Hf3N (R-3c)

The starting structure is a calculated one, made by putting other elements into a structure from the Materials Project or the Crystallography Open Database and relaxing it with the learned potential PET-OMat.

We optimised the atoms and lattice with plane-wave r2SCAN in VASP, keeping the symmetry. For comparison we relaxed it with PBEsol (Quantum ESPRESSO) and the machine-learned potential SevenNet-l3i5.

Computing times, on virtual CPUs of a shared Intel Xeon server
Method | k-points | One run
r2SCAN (VASP) | 9×9×9 | not given
r2SCAN (GPAW) | 9×9×9 | 12 min on 8 CPUs
PBEsol (Quantum ESPRESSO) | 9×9×9 | not given
SCAN+rVV10 (VASP) | 9×9×9 | not given
rSCAN (VASP) | 9×9×9 | not given
SevenNet-l3i5 | n/a | under 1 s on 1 CPU
One run is the wall time to compute the 8-atom cell from scratch, at fixed geometry with those k-points, plus any analysis of its bands, orbitals and charges, which differs between methods.

The density of states is a broadened average over interpolated bands, and can be 20% or more from the value at the Fermi level itself.

The crystal is trigonal, R-3c (No. 167, hexagonal axes), with a = 5.549 Å, c = 15.497 Å. Its sites are N 6b (0, 0, 0); Hf 18e (0, 0.3456, 1/4).

Property | r2SCAN | PBEsol | SevenNet-l3i5
Formation energy (eV/atom) | −1.080 | −1.051 | −0.982
Volume per atom (Å³) | 17.22 | 16.92 | 17.43
Bulk modulus (GPa) | n/a | n/a | 136
Density of states within 0.4 eV of E_F (states/eV per atom) | 0.60 | 0.66 | n/a

It has no band gap in r2SCAN, and the states at the Fermi level are mainly Hf d.

At 0 K, SevenNet-l3i5 finds no imaginary vibration in a supercell of 64 atoms.